Relaxed structures: MoSSe

In MoSSe, a fraction x of the S atoms was replaced by Te. Every composition used one cell of 9 atoms with 3 of these sites, and the atoms and the lattice relaxed.

MoSSe (Cm), relaxed in r2SCAN+rVV10 (our DFT code):
{"group": "Cm", "cell": {"a": 12.941, "b": 3.241, "c": 9.805, "beta": 121.99}, "sites": [["Mo", "2a", 0.1116, 0, 0.2281], ["Mo", "2a", 0.2755, 0.5, 0.5538], ["Mo", "2a", 0.4418, 0, 0.886], ["S", "2a", 0.1151, 0, 0.4756], ["S", "2a", 0.2819, 0.5, 0.8031], ["S", "2a", 0.3274, 0, 0.4175], ["Se", "2a", 0.0039, 0, 0.7442], ["Se", "2a", 0.1697, 0.5, 0.0832], ["Se", "2a", 0.4384, 0, 0.1421]]}

MoSSe (Cm), relaxed in rVV10 (our DFT code):
{"group": "Cm", "cell": {"a": 12.929, "b": 3.288, "c": 9.871, "beta": 121.33}, "sites": [["Mo", "2a", 0.0584, 0.5, 0.1142], ["Mo", "2a", 0.2247, 0, 0.4463], ["Mo", "2a", 0.3883, 0.5, 0.7715], ["S", "2a", 0.1712, 0.5, 0.583], ["S", "2a", 0.2195, 0, 0.1963], ["S", "2a", 0.3864, 0.5, 0.5235], ["Se", "2a", 0.0635, 0.5, 0.8567], ["Se", "2a", 0.3286, 0, 0.9178], ["Se", "2a", 0.4941, 0.5, 0.257]]}

MoSSe (Cm), relaxed in LDA (CP2K):
{"group": "Cm", "cell": {"a": 12.517, "b": 3.2, "c": 9.594, "beta": 121.16}, "sites": [["Mo", "2a", 0.1118, 0, 0.2283], ["Mo", "2a", 0.2752, 0.5, 0.5537], ["Mo", "2a", 0.4415, 0, 0.8861], ["S", "2a", 0.1113, 0, 0.4764], ["S", "2a", 0.2784, 0.5, 0.8042], ["S", "2a", 0.3311, 0, 0.4168], ["Se", "2a", 0.0079, 0, 0.743], ["Se", "2a", 0.1734, 0.5, 0.0815], ["Se", "2a", 0.4347, 0, 0.1437]]}

Mo3TeS2Se3 (Cm), relaxed in r2SCAN+rVV10 (our DFT code):
{"group": "Cm", "cell": {"a": 13.303, "b": 3.303, "c": 10.358, "beta": 124.91}, "sites": [["Mo", "2a", 0.1099, 0, 0.2211], ["Mo", "2a", 0.2801, 0.5, 0.5591], ["Mo", "2a", 0.4488, 0, 0.8856], ["S", "2a", 0.2901, 0.5, 0.7969], ["S", "2a", 0.3241, 0, 0.4291], ["Se", "2a", 0.0115, 0, 0.7576], ["Se", "2a", 0.1764, 0.5, 0.0985], ["Se", "2a", 0.4362, 0, 0.1193], ["Te", "2a", 0.0881, 0, 0.4666]]}

Mo3TeS2Se3 (Cm), relaxed in rVV10 (our DFT code):
{"group": "Cm", "cell": {"a": 13.283, "b": 3.355, "c": 10.459, "beta": 124.51}, "sites": [["Mo", "2a", 0.0511, 0.5, 0.1146], ["Mo", "2a", 0.2198, 0, 0.4408], ["Mo", "2a", 0.3902, 0.5, 0.7789], ["S", "2a", 0.1745, 0.5, 0.5705], ["S", "2a", 0.2114, 0, 0.2035], ["Se", "2a", 0.0665, 0.5, 0.8812], ["Se", "2a", 0.3209, 0, 0.9012], ["Se", "2a", 0.4854, 0.5, 0.242], ["Te", "2a", 0.4148, 0.5, 0.5336]]}

Mo3TeS2Se3 (Cm), relaxed in LDA (CP2K):
{"group": "Cm", "cell": {"a": 12.962, "b": 3.268, "c": 10.193, "beta": 124.63}, "sites": [["Mo", "2a", 0.0508, 0.5, 0.1147], ["Mo", "2a", 0.2198, 0, 0.4408], ["Mo", "2a", 0.3902, 0.5, 0.779], ["S", "2a", 0.1734, 0.5, 0.5702], ["S", "2a", 0.212, 0, 0.203], ["Se", "2a", 0.0674, 0.5, 0.8817], ["Se", "2a", 0.3197, 0, 0.9008], ["Se", "2a", 0.4846, 0.5, 0.2426], ["Te", "2a", 0.4167, 0.5, 0.5337]]}

Mo3Te2SSe3 (Cm), relaxed in r2SCAN+rVV10 (our DFT code):
{"group": "Cm", "cell": {"a": 13.615, "b": 3.363, "c": 10.462, "beta": 124.41}, "sites": [["Mo", "2a", 0.0591, 0.5, 0.1065], ["Mo", "2a", 0.2246, 0, 0.4483], ["Mo", "2a", 0.3875, 0.5, 0.7779], ["S", "2a", 0.3775, 0.5, 0.542], ["Se", "2a", 0.0053, 0, 0.2369], ["Se", "2a", 0.0532, 0.5, 0.8603], ["Se", "2a", 0.3356, 0, 0.9125], ["Te", "2a", 0.1466, 0.5, 0.5778], ["Te", "2a", 0.2453, 0, 0.2042]]}

Mo3Te2SSe3 (Cm), relaxed in rVV10 (our DFT code):
{"group": "Cm", "cell": {"a": 13.603, "b": 3.417, "c": 10.538, "beta": 123.79}, "sites": [["Mo", "2a", 0.1125, 0, 0.2224], ["Mo", "2a", 0.2751, 0.5, 0.5514], ["Mo", "2a", 0.4407, 0, 0.8935], ["S", "2a", 0.1214, 0, 0.4587], ["Se", "2a", 0.1663, 0.5, 0.0869], ["Se", "2a", 0.4448, 0, 0.1404], ["Se", "2a", 0.4962, 0.5, 0.7622], ["Te", "2a", 0.2525, 0.5, 0.7967], ["Te", "2a", 0.3558, 0, 0.4214]]}

Mo3Te2SSe3 (Cm), relaxed in LDA (CP2K):
{"group": "Cm", "cell": {"a": 13.293, "b": 3.33, "c": 10.282, "beta": 123.99}, "sites": [["Mo", "2a", 0.0594, 0.5, 0.1065], ["Mo", "2a", 0.225, 0, 0.4485], ["Mo", "2a", 0.3874, 0.5, 0.7779], ["S", "2a", 0.3792, 0.5, 0.5416], ["Se", "2a", 0.0031, 0, 0.2371], ["Se", "2a", 0.0555, 0.5, 0.8593], ["Se", "2a", 0.3333, 0, 0.9136], ["Te", "2a", 0.1425, 0.5, 0.5783], ["Te", "2a", 0.2492, 0, 0.2037]]}

MoTeSe (Cm), relaxed in r2SCAN+rVV10 (our DFT code):
{"group": "Cm", "cell": {"a": 14.003, "b": 3.425, "c": 10.41, "beta": 122.53}, "sites": [["Mo", "2a", 0.1087, 0, 0.2125], ["Mo", "2a", 0.2818, 0.5, 0.5599], ["Mo", "2a", 0.4478, 0, 0.8931], ["Se", "2a", 0.1602, 0.5, 0.0782], ["Se", "2a", 0.4533, 0, 0.1393], ["Se", "2a", 0.4938, 0.5, 0.7537], ["Te", "2a", 0.1079, 0, 0.4723], ["Te", "2a", 0.2743, 0.5, 0.8157], ["Te", "2a", 0.3376, 0, 0.409]]}

MoTeSe (Cm), relaxed in rVV10 (our DFT code):
{"group": "Cm", "cell": {"a": 13.989, "b": 3.481, "c": 10.494, "beta": 121.86}, "sites": [["Mo", "2a", 0.1084, 0, 0.2122], ["Mo", "2a", 0.282, 0.5, 0.5601], ["Mo", "2a", 0.4479, 0, 0.893], ["Se", "2a", 0.1622, 0.5, 0.0776], ["Se", "2a", 0.4512, 0, 0.1397], ["Se", "2a", 0.4958, 0.5, 0.7531], ["Te", "2a", 0.1062, 0, 0.4732], ["Te", "2a", 0.2723, 0.5, 0.8166], ["Te", "2a", 0.3393, 0, 0.408]]}

MoTeSe (Cm), relaxed in LDA (CP2K):
{"group": "Cm", "cell": {"a": 13.74, "b": 3.394, "c": 10.25, "beta": 122.12}, "sites": [["Mo", "2a", 0.1085, 0, 0.2119], ["Mo", "2a", 0.2822, 0.5, 0.5605], ["Mo", "2a", 0.4479, 0, 0.8928], ["Se", "2a", 0.1617, 0.5, 0.0769], ["Se", "2a", 0.4518, 0, 0.1399], ["Se", "2a", 0.4956, 0.5, 0.7531], ["Te", "2a", 0.1058, 0, 0.4733], ["Te", "2a", 0.2721, 0.5, 0.8174], ["Te", "2a", 0.3398, 0, 0.4079]]}
